Relaxed structures: Ba4TeI4

Films of Ba4TeI4 were cut with (001) or (110) faces. Each has the bulk's composition, and bare surfaces. Indices refer to the conventional cell of the ordered crystal (C2/m). The in-plane lattice was held at the bulk's, and all atoms relaxed.

Ba4TeI4 (C2/m), relaxed in r2SCAN:
{"group": "C2/m", "cell": {"a": 16.115, "b": 4.961, "c": 12.162, "beta": 119.88}, "sites": [["Ba", "4i", 0.0993, 0.5, 0.9097], ["Ba", "4i", 0.1955, 0, 0.2925], ["I", "4i", 0.1003, 0.5, 0.4018], ["I", "4i", 0.1898, 0, 0.787], ["Te", "2a", 0, 0, 0]]}

The (001) surface of Ba4TeI4 (C2/m), 10.3 Å film, relaxed in r2SCAN:
9
Lattice="4.9607 0 0 -2.4804 8.0583 0 0 0 21.3061" pbc="T T F"
I 2.48 5.339 6.439
Ba 0 7.403 7.626
I 0 1.706 8.358
Ba 2.48 3.908 9.687
Te 0 6.071 10.653
Ba 0 0.175 11.619
I 2.48 2.377 12.948
Ba 0 4.739 13.681
I 2.48 6.802 14.867

The (001) surface of Ba4TeI4 (C2/m), 10.3 Å film, relaxed in PBEsol:
9
Lattice="4.8639 0 0 -2.432 7.8694 0 0 0 21.3061" pbc="T T F"
I 2.432 5.168 6.514
Ba 0 7.217 7.663
I 0 1.664 8.385
Ba 2.432 3.792 9.712
Te 0 5.928 10.653
Ba 0 0.195 11.594
I 2.432 2.323 12.921
Ba 0 4.64 13.643
I 2.432 6.688 14.792

The (110) surface of Ba4TeI4 (C2/m), 9.2 Å film, relaxed in r2SCAN:
18
Lattice="8.4314 -0.0035 0 -2.6379 10.6961 0 0 0 21.2702" pbc="T T F"
I 3.937 6.313 6.461
Ba 1.541 2.244 6.659
I -0.137 9.533 6.962
Ba 5.758 3.567 7.166
Te 7.306 0.877 8.494
Ba 5.601 8.321 8.688
I 2.629 3.39 9.717
Ba 4.208 0.132 9.753
I 6.782 5.243 10.157
I 3.032 7.82 11.113
Ba -0.187 2.238 11.517
I -1.246 9.676 11.554
Ba 4.213 4.743 12.582
Te 5.146 1.49 12.777
Ba 4.056 9.496 14.104
I 1.52 3.534 14.309
Ba 2.48 0.127 14.611
I 5.877 6.75 14.809

The (110) surface of Ba4TeI4 (C2/m), 9.2 Å film, relaxed in PBEsol:
18
Lattice="8.2366 -0.0019 0 -2.5751 10.4872 0 0 0 21.2702" pbc="T T F"
I 3.594 6.109 6.576
Ba 1.471 2.322 6.838
I -0.186 9.475 6.932
Ba 5.534 3.563 7.431
Te 7.139 0.892 8.532
Ba 5.43 8.169 8.647
Ba 4.082 0.109 9.766
I 2.644 3.35 9.803
I 6.665 5.23 10.247
I 2.924 7.58 11.024
Ba -0.154 2.216 11.504
I -1.291 9.462 11.468
Ba 4.16 4.641 12.623
Te 5.026 1.431 12.738
Ba 4.055 9.247 13.839
I 1.539 3.337 14.338
Ba 2.457 0.003 14.433
I 5.996 6.702 14.694
